Relaxed structures: InAlPSb

Biaxial strain was applied to InAlPSb in the (0001) plane. Positive strain is tensile. Indices refer to the conventional cell of the ordered crystal (R3m). The atoms and the rest of the lattice relaxed, so that the only stress is the imposed one.

InAlPSb (R3m), -2.4% biaxial strain in the (0001) plane, relaxed in PBEsol (VASP):
{"group": "R3m", "cell": {"a": 4.112, "c": 21.414}, "sites": [["Al", "3a", 0, 0, 0.007], ["In", "3a", 0, 0, 0.4892], ["P", "3a", 0, 0, 0.3706], ["Sb", "3a", 0, 0, 0.8832]]}

InAlPSb (R3m), -1.2% biaxial strain in the (0001) plane, relaxed in PBEsol (VASP):
{"group": "R3m", "cell": {"a": 4.163, "c": 21.238}, "sites": [["Al", "3a", 0, 0, 0.0072], ["In", "3a", 0, 0, 0.4901], ["P", "3a", 0, 0, 0.3703], ["Sb", "3a", 0, 0, 0.8824]]}

InAlPSb (R3m), +1.2% biaxial strain in the (0001) plane, relaxed in PBEsol (VASP):
{"group": "R3m", "cell": {"a": 4.264, "c": 20.936}, "sites": [["Al", "3a", 0, 0, 0.9922], ["In", "3a", 0, 0, 0.5085], ["P", "3a", 0, 0, 0.6303], ["Sb", "3a", 0, 0, 0.119]]}

InAlPSb (R3m), +2.4% biaxial strain in the (0001) plane, relaxed in PBEsol (VASP):
{"group": "R3m", "cell": {"a": 4.315, "c": 20.798}, "sites": [["Al", "3a", 0, 0, 0.992], ["In", "3a", 0, 0, 0.5078], ["P", "3a", 0, 0, 0.6305], ["Sb", "3a", 0, 0, 0.1197]]}

InAlPSb (R3m), +2.4% biaxial strain in the (0001) plane, other dimensions held, relaxed in PBEsol (VASP):
{"group": "R3m", "cell": {"a": 4.315, "c": 21.079}, "sites": [["Al", "3a", 0, 0, 0.9925], ["In", "3a", 0, 0, 0.5081], ["P", "3a", 0, 0, 0.6299], ["Sb", "3a", 0, 0, 0.1195]]}
